Computed properties of RbMg4PAs2 (P4/mmm)

RbMg4PAs2 was derived from CsMg4PAs2 (P4/mmm) by replacing Cs by Rb.

VASP relaxed the cell in PBEsol, with PBE PAW potentials (Mg, P, As, Rb_sv), a 450 eV cutoff, Gaussian smearing of 0.02 eV. A copy was also relaxed with the hybrid HSE06 (VASP) and the machine-learned potential MACE-MPA-0.

Computing times, on virtual CPUs of a shared Intel Xeon server
Method | k-points | One run
PBEsol (VASP) | 5×5×2 | 24 s on 1 CPU
r2SCAN (VASP) | 5×5×2 | 93 s on 1 CPU
OFR2 (VASP) | 5×5×2 | 1.8 min on 1 CPU
DD-r2SCANH (VASP) | 3×3×1 | 38 s on 1 CPU
HSE06 (VASP) | 4×4×2 | 99 s on 8 CPUs
MACE-MPA-0 | n/a | under 1 s on 1 CPU
One run is the wall time to compute the 8-atom cell from scratch, at fixed geometry with those k-points, plus any analysis of its bands, orbitals and charges, which differs between methods. One run of DD-r2SCANH (VASP) leaves out the run for its permittivity. Semilocal runs correct the energies, forces and stresses of HSE06 (VASP) for a coarse k-mesh, and a single run's time leaves them out.

The formation energy's elemental references include orthorhombic P. The HSE06 k-mesh is coarse, which can put its gap about 0.05 eV off.

Property | Method and value
Band gap (eV) | PBEsol gives 1.16, HSE06 gives 1.91
Formation energy (eV/atom) | PBEsol gives −0.634, HSE06 gives −0.757, MACE-MPA-0 gives −0.622
Volume per atom (Å³) | PBEsol gives 24.92, HSE06 gives 25.45, MACE-MPA-0 gives 25.49
Bulk modulus (GPa) | PBEsol gives 29, MACE-MPA-0 gives 24
Harmonic-mean hole mass (m_e) | PBEsol gives 0.70, HSE06 gives 0.70
Shear modulus (GPa) | PBEsol gives 17, MACE-MPA-0 gives 14

In PBEsol the gap is indirect; the valence edge is mainly As p and P p; the conduction edge is mainly Mg p and P s.

At 0 K, PBEsol finds no imaginary vibration at the zone centre.

The crystal is tetragonal (P4/mmm). Its primitive cell in extended XYZ format, in Å:
8
Lattice="4.3957 0 0 0 4.3957 0 0 0 10.3162" pbc="T T T"
Mg 0 2.198 3.536
Mg 0 2.198 6.78
Mg 2.198 0 3.536
Mg 2.198 0 6.78
P 0 0 5.158
As 2.198 2.198 2.145
As 2.198 2.198 8.172
Rb 0 0 0